Computed properties of Ir4CoCu4Al7 (Cmm2)

The starting structure is that of IrCuAl2 (Cmme), with 1/8 of the Al replaced by Co in one ordered arrangement.

LDA: plane-wave DFT (VASP), gave the structure
MACE-MPA-0: machine-learned potential, relaxed for itself
r2SCAN: meta-GGA DFT (VASP), relaxed for itself

Computing times, on virtual CPUs of a shared server
Method | k-points | One run
LDA (VASP) | 8×8×3 | 3.5 min on 16 CPUs
r2SCAN (VASP) | 8×8×3 | 9.3 min on 16 CPUs
MACE-MPA-0 | n/a | under 1 s on 1 CPU
One run is the wall time to compute the 16-atom cell from scratch, at fixed geometry with those k-points, plus any analysis of its bands, orbitals and charges, which differs between methods.

The spins were started parallel, and another order may lie lower. The k-mesh alone can make changes of about 3% in the density of states, so its trend here is hardly resolved.

Property | Method and value
Formation energy (eV/atom) | LDA gives −0.542, MACE-MPA-0 gives −0.539
Spin moment per atom (μB) | LDA gives 0.12, r2SCAN gives 0.19
Volume per atom (Å³) | LDA gives 12.85, MACE-MPA-0 gives 13.47
Bulk modulus (GPa) | MACE-MPA-0 gives 180

It has no band gap in LDA, and the states at the Fermi level are mainly Co d and Ir d.

At 0 K, MACE-MPA-0 finds no imaginary vibration in a supercell of 64 atoms.

The crystal is orthorhombic, Cmm2 (No. 35), with a = 5.037 Å, b = 7.924 Å, c = 10.306 Å. Its sites are Al 4c (1/4, 1/4, 0.2561), 2a (0, 0, 0.0869), 4c (1/4, 1/4, 0.7490), 2a (0, 0, 0.5840), 2b (0, 1/2, 0.9134); Co 2b (0, 1/2, 0.4111); Cu 4c (1/4, 1/4, 0.0005), 4c (1/4, 1/4, 0.4994); Ir 2b (0, 1/2, 0.1570), 2a (0, 0, 0.3412), 2b (0, 1/2, 0.6565), 2a (0, 0, 0.8400).